Relaxed structures: LuCu2O4

In LuCu2O4, one Cu atom in 8 was replaced by Zn, Cd or Hg. All runs used one cell of 28 atoms, in which the atoms and the lattice relaxed.

LuCu2O4 (I41/a), spin-polarized, relaxed in PBEsol:
{"group": "I4_1/a", "origin": 2, "cell": {"a": 5.548, "c": 9.461}, "sites": [["Cu", "8c", 0, 0, 0], ["Lu", "4b", 0, 0.25, 0.625], ["O", "16f", 0.1486, 0.0464, 0.8222]]}

Zn substituting for Cu in LuCu2O4 (I41/a), 1 in 8, spin-polarized, relaxed in PBEsol:
28
Lattice="-2.7649 2.7123 4.7523 2.7176 -2.7299 4.7346 5.6756 5.6359 -0.0377" pbc="T T T"
Cu 2.856 4.2 1.165
O 1.189 0.755 1.839
O 4.495 4.828 1.848
Lu 5.606 2.867 2.336
Lu 0.067 2.768 2.37
O 3.675 1.699 2.854
O 2.014 3.929 2.851
Cu 1.474 5.557 3.541
Cu 4.236 5.609 3.525
Cu 1.377 0.018 3.551
O 0.917 1.693 4.163
O 6.415 1.742 4.212
O -0.814 3.856 4.239
O 4.754 3.972 4.21
Lu 2.824 2.804 4.728
Lu 8.363 2.903 4.694
O 3.934 0.843 5.216
O 1.682 4.741 5.218
O 3.947 6.386 5.189
O 1.565 -0.72 5.262
Zn -0.005 1.374 5.927
Cu 0.052 4.135 5.92
Cu 5.613 4.249 5.896
O 1.717 1.998 6.627
O 3.983 3.642 6.598
O 6.478 4.528 7.577
O -0.928 1.055 7.69
Cu 1.428 2.774 8.291

Zn substituting for Cu in LuCu2O4 (I41/a), 1 in 8, spin-polarized, relaxed in HSE06:
28
Lattice="-2.7453 2.6781 4.7504 2.7282 -2.6912 4.7475 5.8352 5.7307 -0.0161" pbc="T T T"
Cu 2.961 4.251 1.178
O 1.237 0.739 1.871
O 4.626 4.941 1.881
Lu 0.105 2.777 2.373
Lu 5.731 2.952 2.366
O 3.79 1.756 2.891
O 2.06 3.972 2.886
Cu 4.398 5.681 3.545
Cu 1.407 0.04 3.559
Cu 1.588 5.59 3.553
O 0.988 1.691 4.17
O 6.59 1.839 4.217
O -0.783 3.867 4.222
O 4.859 4.055 4.212
Lu 2.919 2.859 4.736
Lu 8.544 3.034 4.73
O 1.577 -0.658 5.247
O 4.024 0.87 5.221
O 1.79 4.835 5.214
O 4.163 6.419 5.2
Zn 0.035 1.379 5.935
Cu 0.136 4.16 5.929
Cu 5.768 4.329 5.924
O 4.114 3.654 6.639
O 1.741 2.071 6.653
O 6.687 4.623 7.631
O -0.918 1.068 7.7
Cu 1.506 2.809 8.308

Cd substituting for Cu in LuCu2O4 (I41/a), 1 in 8, spin-polarized, relaxed in PBEsol:
28
Lattice="-2.8335 2.701 4.795 2.7015 -2.7204 4.7286 5.7949 5.6821 -0.0882" pbc="T T T"
Cu 2.913 4.227 1.144
Cu 2.838 1.444 1.15
O 1.206 0.735 1.821
O 4.56 4.875 1.813
Lu 5.638 2.882 2.291
Lu 0.103 2.786 2.375
O 3.728 1.721 2.829
O 2.075 3.968 2.839
O 1.702 -1.69 3.008
Cu 1.497 5.577 3.541
Cu 4.261 5.641 3.489
Cu 1.367 0.025 3.552
O 1.032 1.741 4.096
O 6.454 1.765 4.177
O 4.8 4.012 4.187
O -0.875 3.833 4.27
Lu 8.425 2.947 4.641
Lu 2.891 2.851 4.724
O 3.81 6.37 5.133
O 3.968 0.857 5.203
O 1.634 4.725 5.215
O 1.528 -0.684 5.283
Cd -0.05 1.376 5.949
Cu 5.69 4.289 5.865
O 4.061 3.709 6.596
O 1.885 2.064 6.677
O 6.57 4.601 7.541
Cu 1.434 2.793 8.322

Cd substituting for Cu in LuCu2O4 (I41/a), 1 in 8, spin-polarized, relaxed in r2SCAN (doubtful: the cells may differ in a second way, such as a distortion that only some of them made, so their differences needn't come from the stated change):
28
Lattice="-2.8224 2.6796 4.8056 2.7016 -2.6936 4.7425 5.8842 5.7342 -0.077" pbc="T T T"
Cu 2.876 1.485 1.158
Cu 2.972 4.254 1.153
O 1.232 0.73 1.841
O 4.643 4.941 1.835
Lu 5.708 2.933 2.312
Lu 0.129 2.789 2.381
O 3.794 1.759 2.856
O 2.097 3.987 2.866
O 1.692 -1.665 3.015
Cu 4.35 5.681 3.503
Cu 1.381 0.04 3.563
Cu 1.561 5.594 3.556
O 1.07 1.745 4.111
O 6.548 1.827 4.183
O 4.852 4.055 4.193
O -0.855 3.836 4.272
Lu 2.938 2.881 4.737
Lu 8.516 3.025 4.668
O 3.933 6.39 5.147
O 4.003 0.873 5.214
O 1.698 4.778 5.226
O 1.529 -0.65 5.285
Cu 5.77 4.329 5.891
Cd -0.03 1.38 5.966
O 4.125 3.716 6.629
O 1.89 2.103 6.707
O 6.678 4.657 7.582
Cu 1.473 2.813 8.352

Hg substituting for Cu in LuCu2O4 (I41/a), 1 in 8, spin-polarized, relaxed in PBEsol:
28
Lattice="-2.8904 2.7254 4.8053 2.7166 -2.7286 4.7055 5.8017 5.6483 -0.1028" pbc="T T T"
Cu 2.819 1.414 1.143
Cu 2.903 4.212 1.137
O 1.162 0.779 1.83
O 4.558 4.841 1.797
Lu 5.623 2.833 2.263
Lu 0.073 2.797 2.377
O 3.708 1.703 2.812
O 2.069 3.968 2.837
O 1.692 -1.69 2.975
Cu 1.361 0.023 3.541
Cu 1.458 5.574 3.54
Cu 4.235 5.614 3.472
O 1.029 1.736 4.107
O 6.454 1.727 4.142
O 4.816 3.992 4.168
O -0.94 3.841 4.277
Lu 8.45 2.897 4.603
Lu 2.9 2.862 4.716
O 3.687 6.321 5.108
O 3.965 0.853 5.183
O 1.564 4.693 5.211
O 1.559 -0.733 5.252
Cu 5.704 4.281 5.837
Hg -0.084 1.386 5.944
O 4.069 3.726 6.574
O 1.946 2.099 6.677
O 6.573 4.579 7.508
Cu 1.398 2.806 8.313

Hg substituting for Cu in LuCu2O4 (I41/a), 1 in 8, spin-polarized, relaxed in HSE06:
28
Lattice="-2.8588 2.6847 4.809 2.722 -2.683 4.7275 5.9739 5.7638 -0.0744" pbc="T T T"
Cu 2.899 1.495 1.161
Cu 3.019 4.274 1.156
O 4.702 4.979 1.836
O 1.213 0.765 1.866
Lu 5.767 2.943 2.307
Lu 0.126 2.804 2.386
O 3.849 1.775 2.863
O 2.123 4.02 2.878
O 1.672 -1.641 2.996
Cu 4.408 5.703 3.497
Cu 1.393 0.05 3.557
Cu 1.59 5.616 3.56
O 1.114 1.741 4.117
O 6.637 1.844 4.161
O 4.911 4.089 4.176
O -0.879 3.862 4.267
Lu 2.993 2.921 4.732
Lu 8.634 3.06 4.653
O 3.965 6.388 5.132
O 1.573 -0.664 5.247
O 4.058 0.885 5.203
O 1.704 4.809 5.22
Cu 5.861 4.369 5.878
Hg -0.036 1.393 5.961
O 4.197 3.74 6.628
O 1.936 2.161 6.717
O 6.78 4.687 7.581
Cu 1.494 2.846 8.351
